Relaxed structures: BiVO4

In BiVO4, every V atom was replaced by Nb, Sb or Ta. Each began in the structure of BiVO4, and the atoms and the lattice relaxed within its symmetry.

BiVO4 (Cmmm), unstable to distortion according to a learned potential, relaxed in r2SCAN (VASP):
{"group": "Cmmm", "cell": {"a": 6.979, "b": 7.061, "c": 3.113}, "sites": [["Bi", "2a", 0, 0, 0], ["O", "4h", 0.2405, 0, 0.5], ["O", "4i", 0, 0.3283, 0], ["V", "2c", 0, 0.5, 0.5]]}

BiNbO4 (Cmmm), unstable to distortion according to a learned potential, relaxed in r2SCAN (VASP):
{"group": "Cmmm", "cell": {"a": 7.18, "b": 7.29, "c": 3.242}, "sites": [["Bi", "2a", 0, 0, 0], ["Nb", "2c", 0, 0.5, 0.5], ["O", "4h", 0.2302, 0, 0.5], ["O", "4i", 0, 0.3262, 0]]}

BiTaO4 (Cmmm), unstable to distortion according to a learned potential, relaxed in r2SCAN (VASP):
{"group": "Cmmm", "cell": {"a": 7.199, "b": 7.319, "c": 3.234}, "sites": [["Bi", "2a", 0, 0, 0], ["O", "4h", 0.2299, 0, 0.5], ["O", "4i", 0, 0.3271, 0], ["Ta", "2c", 0, 0.5, 0.5]]}

BiSbO4 (Cmmm), held on the lattice of BiVO4, relaxed in r2SCAN (VASP):
{"group": "Cmmm", "cell": {"a": 6.979, "b": 7.06, "c": 3.113}, "sites": [["Bi", "2a", 0, 0, 0], ["O", "4h", 0.2292, 0, 0.5], ["O", "4i", 0, 0.3217, 0], ["Sb", "2c", 0, 0.5, 0.5]]}

BiSbO4 (Cmmm), held on the lattice of BiVO4, relaxed in PBEsol (VASP):
{"group": "Cmmm", "cell": {"a": 6.98, "b": 7.038, "c": 3.097}, "sites": [["Bi", "2a", 0, 0, 0], ["O", "4h", 0.228, 0, 0.5], ["O", "4i", 0, 0.3199, 0], ["Sb", "2c", 0, 0.5, 0.5]]}
